Relaxed structures: Ca2RhNiZn

Hydrostatic pressure was applied to Ca2RhNiZn. The atoms and the lattice relaxed at each pressure.

Ca2RhNiZn (Imm2), relaxed in PBEsol:
{"group": "Imm2", "cell": {"a": 4.104, "b": 8.613, "c": 5.373}, "sites": [["Ca", "4d", 0, 0.2991, 0.999], ["Ni", "2a", 0, 0, 0.7425], ["Rh", "2a", 0, 0, 0.2733], ["Zn", "2b", 0, 0.5, 0.4967]]}

Ca2RhNiZn (Imm2), relaxed in r2SCAN+rVV10:
{"group": "Imm2", "cell": {"a": 4.106, "b": 8.651, "c": 5.402}, "sites": [["Ca", "4d", 0, 0.299, 0.0013], ["Ni", "2a", 0, 0, 0.2572], ["Rh", "2a", 0, 0, 0.7261], ["Zn", "2b", 0, 0.5, 0.5036]]}

Ca2RhNiZn (Imm2), relaxed in HSE06:
{"group": "Imm2", "cell": {"a": 4.1, "b": 8.649, "c": 5.585}, "sites": [["Ca", "4d", 0, 0.2998, 0.9996], ["Ni", "2a", 0, 0, 0.7442], ["Rh", "2a", 0, 0, 0.2682], ["Zn", "2b", 0, 0.5, 0.499]]}

Ca2RhNiZn (Imm2), relaxed in HISS:
{"group": "Imm2", "cell": {"a": 4.069, "b": 8.615, "c": 5.638}, "sites": [["Ca", "4d", 0, 0.3005, 0], ["Ni", "2a", 0, 0, 0.748], ["Rh", "2a", 0, 0, 0.2637], ["Zn", "2b", 0, 0.5, 0.4988]]}

Ca2RhNiZn (Imm2), at 3 GPa, relaxed in r2SCAN:
{"group": "Imm2", "cell": {"a": 4.078, "b": 8.542, "c": 5.374}, "sites": [["Ca", "4d", 0, 0.2984, 0.9987], ["Ni", "2a", 0, 0, 0.7432], ["Rh", "2a", 0, 0, 0.2746], ["Zn", "2b", 0, 0.5, 0.4955]]}

Ca2RhNiZn (Imm2), at 3 GPa, relaxed in PBEsol:
{"group": "Imm2", "cell": {"a": 4.063, "b": 8.454, "c": 5.327}, "sites": [["Ca", "4d", 0, 0.2981, 0.9989], ["Ni", "2a", 0, 0, 0.743], ["Rh", "2a", 0, 0, 0.2743], ["Zn", "2b", 0, 0.5, 0.4955]]}

Ca2RhNiZn (Imm2), at 3 GPa, relaxed in r2SCAN+rVV10:
{"group": "Imm2", "cell": {"a": 4.066, "b": 8.496, "c": 5.353}, "sites": [["Ca", "4d", 0, 0.298, 0.9986], ["Ni", "2a", 0, 0, 0.7433], ["Rh", "2a", 0, 0, 0.2749], ["Zn", "2b", 0, 0.5, 0.4952]]}

Ca2RhNiZn (Imm2), at 3 GPa, relaxed in HSE06:
{"group": "Imm2", "cell": {"a": 4.057, "b": 8.494, "c": 5.517}, "sites": [["Ca", "4d", 0, 0.2987, 0.0005], ["Ni", "2a", 0, 0, 0.2562], ["Rh", "2a", 0, 0, 0.7298], ["Zn", "2b", 0, 0.5, 0.5025]]}

Ca2RhNiZn (Imm2), at 3 GPa, relaxed in HISS:
{"group": "Imm2", "cell": {"a": 4.028, "b": 8.463, "c": 5.565}, "sites": [["Ca", "4d", 0, 0.2993, 0], ["Ni", "2a", 0, 0, 0.2534], ["Rh", "2a", 0, 0, 0.7335], ["Zn", "2b", 0, 0.5, 0.5026]]}

Ca2RhNiZn (Imm2), at 6 GPa, relaxed in r2SCAN:
{"group": "Imm2", "cell": {"a": 4.043, "b": 8.406, "c": 5.33}, "sites": [["Ca", "4d", 0, 0.2976, 0.9985], ["Ni", "2a", 0, 0, 0.7436], ["Rh", "2a", 0, 0, 0.2754], ["Zn", "2b", 0, 0.5, 0.4945]]}

Ca2RhNiZn (Imm2), at 6 GPa, relaxed in PBEsol:
{"group": "Imm2", "cell": {"a": 4.029, "b": 8.32, "c": 5.285}, "sites": [["Ca", "4d", 0, 0.2975, 0.0012], ["Ni", "2a", 0, 0, 0.2566], ["Rh", "2a", 0, 0, 0.7249], ["Zn", "2b", 0, 0.5, 0.5055]]}

Ca2RhNiZn (Imm2), at 6 GPa, relaxed in r2SCAN+rVV10:
{"group": "Imm2", "cell": {"a": 4.031, "b": 8.364, "c": 5.311}, "sites": [["Ca", "4d", 0, 0.2973, 0.0016], ["Ni", "2a", 0, 0, 0.2562], ["Rh", "2a", 0, 0, 0.7243], ["Zn", "2b", 0, 0.5, 0.5058]]}

Ca2RhNiZn (Imm2), at 6 GPa, relaxed in HSE06:
{"group": "Imm2", "cell": {"a": 4.021, "b": 8.362, "c": 5.461}, "sites": [["Ca", "4d", 0, 0.2979, 0.0005], ["Ni", "2a", 0, 0, 0.2565], ["Rh", "2a", 0, 0, 0.7283], ["Zn", "2b", 0, 0.5, 0.5036]]}

Ca2RhNiZn (Imm2), at 6 GPa, relaxed in HISS:
{"group": "Imm2", "cell": {"a": 3.994, "b": 8.332, "c": 5.508}, "sites": [["Ca", "4d", 0, 0.2984, 0], ["Ni", "2a", 0, 0, 0.2541], ["Rh", "2a", 0, 0, 0.7315], ["Zn", "2b", 0, 0.5, 0.5037]]}

Ca2RhNiZn (Imm2), at 9 GPa, relaxed in r2SCAN:
{"group": "Imm2", "cell": {"a": 4.011, "b": 8.288, "c": 5.292}, "sites": [["Ca", "4d", 0, 0.297, 0.9984], ["Ni", "2a", 0, 0, 0.744], ["Rh", "2a", 0, 0, 0.2762], ["Zn", "2b", 0, 0.5, 0.4937]]}

Ca2RhNiZn (Imm2), at 9 GPa, relaxed in PBEsol:
{"group": "Imm2", "cell": {"a": 3.998, "b": 8.203, "c": 5.249}, "sites": [["Ca", "4d", 0, 0.297, 0.0013], ["Ni", "2a", 0, 0, 0.2563], ["Rh", "2a", 0, 0, 0.7242], ["Zn", "2b", 0, 0.5, 0.5063]]}

Ca2RhNiZn (Imm2), at 9 GPa, relaxed in r2SCAN+rVV10:
{"group": "Imm2", "cell": {"a": 4.001, "b": 8.249, "c": 5.275}, "sites": [["Ca", "4d", 0, 0.2969, 0.0017], ["Ni", "2a", 0, 0, 0.2558], ["Rh", "2a", 0, 0, 0.7236], ["Zn", "2b", 0, 0.5, 0.5065]]}

Ca2RhNiZn (Imm2), at 9 GPa, relaxed in HSE06:
{"group": "Imm2", "cell": {"a": 3.99, "b": 8.245, "c": 5.413}, "sites": [["Ca", "4d", 0, 0.2973, 0.0006], ["Ni", "2a", 0, 0, 0.2565], ["Rh", "2a", 0, 0, 0.7271], ["Zn", "2b", 0, 0.5, 0.5045]]}

Ca2RhNiZn (Imm2), at 9 GPa, relaxed in HISS:
{"group": "Imm2", "cell": {"a": 3.963, "b": 8.22, "c": 5.458}, "sites": [["Ca", "4d", 0, 0.2978, 0.0001], ["Ni", "2a", 0, 0, 0.2546], ["Rh", "2a", 0, 0, 0.7301], ["Zn", "2b", 0, 0.5, 0.5046]]}
